Cubic MgEr4Co from first principles

The starting structure is Materials Project mp-1212959.

VASP relaxed the atoms and the lattice in PBE, with PBE PAW potentials (Mg, Co, Er_3), a 520 eV cutoff, Gaussian smearing of 0.1 eV and 4×4×4 k-points along the computed cell's own vectors. The spins are collinear and spin–orbit coupling is left out, so no moment has an orbital part. An atom's moment is the part within a sphere round it, so the atoms' moments needn't add up to the cell's.

Computing times, on virtual CPUs of a shared Intel Xeon server
Method | k-points | Work | Runs | Total CPU time
PBE (VASP) | 4×4×4 | 1 cell of 24 atoms, relaxed | 4 | 4.8 h
A total includes any relaxation, mostly from another method's geometry, and further runs for band edges, spin states, other properties or references, whose cells and meshes can differ.

The 4f electrons of Er are frozen in the core, as in Er³⁺, so no computed moment includes theirs. By Hund's rules the free ion has 9 μB, from spin and orbit together, and a crystal's field can lower that. The PBE formation energy is against the pure elements, each relaxed by the same method, and has no fitted corrections. In a test on known compounds, such values lay typically 0.05 eV per atom from measured enthalpies, and over 0.18 in one case of ten. It doesn't show whether the crystal is stable against other compounds.

The crystal is cubic, F-43m (No. 216), with a = 13.415 Å. These and the sites are of the conventional cell, and the computed one has 24 atoms.

Element | Site | Position | Spin moment in PBE, without the 4f electrons of Er (μB)
Mg | 16e | 0.1707, 0.1707, 0.8293 | 0.00
Co | 16e | 0.1094, 0.1094, 0.3906 | 0.00
Er | 16e | 0.0938, 0.0938, 0.5938 | 0.00
Er | 24g | 0.0636, 1/4, 1/4 | 0.00
Er | 24f | 0, 0, 0.1873 | 0.00

Property | Method and value
Net spin moment of the 24-atom cell, without the 4f electrons of Er | PBE gives 0.00 μB
Formation energy | PBE gives −0.158 eV/atom
Volume | PBE gives 25.15 Å³ per atom

In PBE the state given has no atom with a moment of 0.1 μB or more, and no gap or one of under 0.1 eV. Its spins started with sizes of 2.5 μB on Co. The crystal was first relaxed from a start with parallel spins, and two other patterns of signs were then tried at that geometry. Both ended with much the same moments as the first. An order that wasn't tried may lie lower. The relaxation kept the symmetry of the atoms and their starting spins. Any distortions of under 0.02 Å were then averaged out.